Computed properties of Li6PN (P-3m1)

This crystal was built from Li3P (P63/mmc) by making a 2 + 2 superlattice of P and N (0001) planes.

HSE06: hybrid DFT (VASP), gave the structure
r2SCAN: meta-GGA DFT (VASP), relaxed for itself
PET-OMat-S+D3(BJ): machine-learned potential, relaxed for itself

Computing times, on virtual CPUs of a shared Intel Xeon server
Method | k-points | One run
HSE06 (VASP) | 6×6×2 | not given
r2SCAN (VASP) | 8×8×2 | not given
rSCAN (Quantum ESPRESSO) | 8×8×2 | 4.4 min on 4 CPUs
PET-OMat-S+D3(BJ) | n/a | under 1 s on 1 CPU
One run is the wall time to compute the 16-atom cell from scratch, at fixed geometry with those k-points, plus any analysis of its bands, orbitals and charges, which differs between methods. Semilocal runs correct the energies, forces and stresses of HSE06 (VASP) for a coarse k-mesh, and a single run's time leaves them out.

A machine-learned potential finds that this structure, once disturbed, distorts and gains at least 28 meV per atom. The formation energy's elemental references include orthorhombic P.

Property | HSE06 | r2SCAN | PET-OMat-S+D3(BJ)
Band gap (eV) | 1.12 | 0.88 | n/a
Formation energy (eV/atom) | −0.495 | −0.563 | −0.600
Volume per atom (Å³) | 11.57 | 11.69 | 10.84
Bulk modulus (GPa) | n/a | n/a | 53
Harmonic-mean electron mass (m_e) | n/a | 0.324 | n/a
Harmonic-mean hole mass (m_e) | n/a | 0.64 | n/a

In HSE06 the gap is indirect; the valence edge is mainly P p; the conduction edge is mainly Li p. AK13 in the program VASP disagrees on the band gap, giving 1.73 eV. PBEsol+D3(BJ) in the program GPAW disagrees on the band gap, giving 0.30 eV.

At 0 K, PBEsol in the program Quantum ESPRESSO finds it unstable, with imaginary vibration at the zone centre (down to 27i cm⁻¹).

The crystal is trigonal, P-3m1 (No. 164), with a = 3.945 Å, c = 13.732 Å. Its sites are Li 2c (0, 0, 0.1188), 2c (0, 0, 0.3654), 2d (1/3, 2/3, 0.0241), 2d (2/3, 1/3, 0.4514), 2d (1/3, 2/3, 0.1877), 2d (2/3, 1/3, 0.2651); N 2d (2/3, 1/3, 0.1165); P 2d (1/3, 2/3, 0.3642).